Mg3TiCoRh3 (I212121)

Mg3TiCoRh3 was derived from Mg3TiRh4 (P4/mmm) by replacing 25% of the Rh by Co in an ordered pattern.

How was it computed?
The geometry is from r2SCAN (VASP, 450 eV cutoff) under symmetry constraints. Values from PBEsol (VASP) and the machine-learned potential MACE-MPA-0 follow a separate relaxation.

Computing times, on virtual CPUs of a shared Intel Xeon server
Method | k-points | One run
r2SCAN (VASP) | 5×5×5 | 3.9 min on 12 CPUs
PBEsol (VASP) | 5×5×5 | 1.9 min on 6 CPUs
MVS (VASP) | 5×5×5 | 5.6 min on 6 CPUs
MACE-MPA-0 | n/a | under 1 s on 1 CPU
One run is the wall time to compute the 16-atom cell from scratch, at fixed geometry with those k-points, plus any analysis of its bands, orbitals and charges, which differs between methods.

The properties listed below are for a state with no moment on Co. The density of states is a broadened average over interpolated bands, and can be 20% or more from the value at the Fermi level itself.

Where are the atoms?
data_Mg3TiCoRh3
_symmetry_space_group_name_H-M 'I212121'
_symmetry_Int_Tables_number 24
_cell_length_a 6.093
_cell_length_b 6.095
_cell_length_c 12.268
_cell_angle_alpha 90
_cell_angle_beta 90
_cell_angle_gamma 90
loop_
_atom_site_label
_atom_site_fract_x
_atom_site_fract_y
_atom_site_fract_z
Mg1 0.25 0.496 0
Mg2 0.7513 0 0.25
Mg3 0.25 0.0052 0
Ti1 0.2437 0 0.25
Rh1 0 0.25 0.6271
Co1 0 0.25 0.1318
Rh2 0 0.25 0.8714
Rh3 0 0.25 0.3711

What does the calculation predict?
Method | Formation energy (eV/atom) | Volume per atom (Å³) | Bulk modulus (GPa) | Density of states within 0.4 eV of E_F (states/eV per atom)
r2SCAN | −0.497 | 14.24 | n/a | 0.49
PBEsol | −0.449 | 14.10 | n/a | 0.61
MACE-MPA-0 | −0.501 | 14.72 | 128 | n/a

It has no band gap in r2SCAN, and the states at the Fermi level are mainly Rh d and Co d.

What is known of its stability?
At 0 K, MACE-MPA-0 finds no imaginary vibration in a supercell of 64 atoms. Its r2SCAN energy of mixing from Mg3TiRh4 and Mg3TiCo4 in the P4/mmm structure is +5 meV/atom.